Relaxed structures: ZrTiN2

Biaxial strain was applied to ZrTiN2 in the (0001) plane. Positive strain is tensile. Indices refer to the conventional cell of the ordered crystal (R-3m). On the cubic axes of the simpler crystal in which Ti and Zr aren't told apart, (0001) is of the type {111}. The atoms and the rest of the lattice relaxed, so that the only stress is the imposed one.

ZrTiN2 (R-3m), -1.5% biaxial strain in the (0001) plane, relaxed in PBEsol (VASP):
{"group": "R-3m", "cell": {"a": 3.056, "c": 30.777}, "sites": [["N", "3a", 0, 0, 0], ["N", "3b", 0, 0, 0.5], ["N", "6c", 0, 0, 0.2563], ["Ti", "6c", 0, 0, 0.3722], ["Zr", "6c", 0, 0, 0.1221]]}

ZrTiN2 (R-3m), +1.5% biaxial strain in the (0001) plane, relaxed in PBEsol (VASP):
{"group": "R-3m", "cell": {"a": 3.15, "c": 30.044}, "sites": [["N", "3a", 0, 0, 0], ["N", "3b", 0, 0, 0.5], ["N", "6c", 0, 0, 0.2556], ["Ti", "6c", 0, 0, 0.3719], ["Zr", "6c", 0, 0, 0.122]]}

ZrTiN2 (R-3m), +3% biaxial strain in the (0001) plane, relaxed in PBEsol (VASP):
{"group": "R-3m", "cell": {"a": 3.196, "c": 29.683}, "sites": [["N", "3a", 0, 0, 0], ["N", "3b", 0, 0, 0.5], ["N", "6c", 0, 0, 0.2553], ["Ti", "6c", 0, 0, 0.3717], ["Zr", "6c", 0, 0, 0.122]]}

ZrTiN2 (R-3m), +3% biaxial strain in the (0001) plane, other dimensions held, relaxed in PBEsol (VASP):
{"group": "R-3m", "cell": {"a": 3.196, "c": 30.412}, "sites": [["N", "3a", 0, 0, 0], ["N", "3b", 0, 0, 0.5], ["N", "6c", 0, 0, 0.2552], ["Ti", "6c", 0, 0, 0.3719], ["Zr", "6c", 0, 0, 0.1221]]}
